Crystal record: VAlO3 (P21/m)

The starting structure is a calculated one from the Alexandria database (agm005796475).

Structure relaxed by HSE06 in our DFT code. Also run on that structure: local-orbital PBEsol+U (SIESTA; U = 3.5 eV on V 3d). Relaxed separately: r2SCAN (our DFT code) and the machine-learned potential PET-OMat-S.

Computing times, on virtual CPUs of a shared AMD EPYC server
Method | k-points | One run
HSE06 (our DFT code) | 5×8×4 | 56 s on 4 CPUs
r2SCAN (our DFT code) | 5×8×4 | 58 s on 1 CPU
PBEsol+U (SIESTA) | 5×8×4 | not given
r2SCAN+D3(BJ) (our DFT code) | 5×8×4 | 35 s on 1 CPU
HISS (our DFT code) | 3×5×2 | 62 s on 1 CPU
PET-OMat-S | n/a | under 1 s on 1 CPU
PBEsol+DMFT (w2dynamics) | 12×8×6 | not given
One run is the wall time to compute the 10-atom cell from scratch, at fixed geometry with those k-points, plus any analysis of its bands, orbitals and charges, which differs between methods. Semilocal runs correct the energies, forces and stresses of HISS (our DFT code) for a coarse k-mesh, and a single run's time leaves them out. DMFT's k-points and times are for primitive cells, which can have fewer atoms, and one run covers its bands and all the iterations of its loop.

Bulk VAlO3 was computed with parallel spins. At its relaxed geometry under PBEsol, the lower of two antiparallel starts ends about 75 meV per magnetic atom lower, so the moment, gap and stability given are not the ground state's.

Monoclinic, P21/m (No. 11), with a = 5.020 Å, b = 3.123 Å, c = 7.115 Å, β = 104.3°
O 2e (0.543, 1/4, 0.642), 2e (0.195, 1/4, 0.056), 2e (0.041, 1/4, 0.649)
Al 2e (0.136, 3/4, 0.155)
V 2e (0.717, 1/4, 0.413)

Al has 5 O at 1.77 to 1.94 Å; V has 6 O at 2.01 to 2.09 Å.

Property | Method and value
Band gap (eV) | HSE06 gives 3.02, r2SCAN gives 0.94, PBEsol+U gives 1.80
Formation energy (eV/atom) | HSE06 gives −2.877, r2SCAN gives −2.859
Spin moment per atom (μB) | HSE06 gives 0.40, r2SCAN gives 0.40, PBEsol+U gives 0.40
Volume per atom (Å³) | HSE06 gives 10.81, r2SCAN gives 10.81, PET-OMat-S gives 11.30
Bulk modulus (GPa) | PET-OMat-S gives 132
Shear modulus (GPa) | PET-OMat-S gives 72

The hybrid HISS in our DFT code disagrees on the band gap, giving 4.36 eV. Local-orbital LDA in the program CP2K disagrees on the band gap, giving 0.00 eV. Dynamical mean-field theory (PBEsol+DMFT in w2dynamics; U = 5.8 eV and J = 0.64 eV on V d; a static U of 8 eV on O p) describes the paramagnet at 600 K. Such results depend on U and J, and a gap is typically 0.6 eV off. The paramagnet is an insulator, whose states are 88% V d just below the gap and 89% just above. It has a gap of about 2.2 eV and unscreened d moments of up to 2.0 μB.

At 0 K, PBEsol in our DFT code finds no imaginary vibration at the zone centre.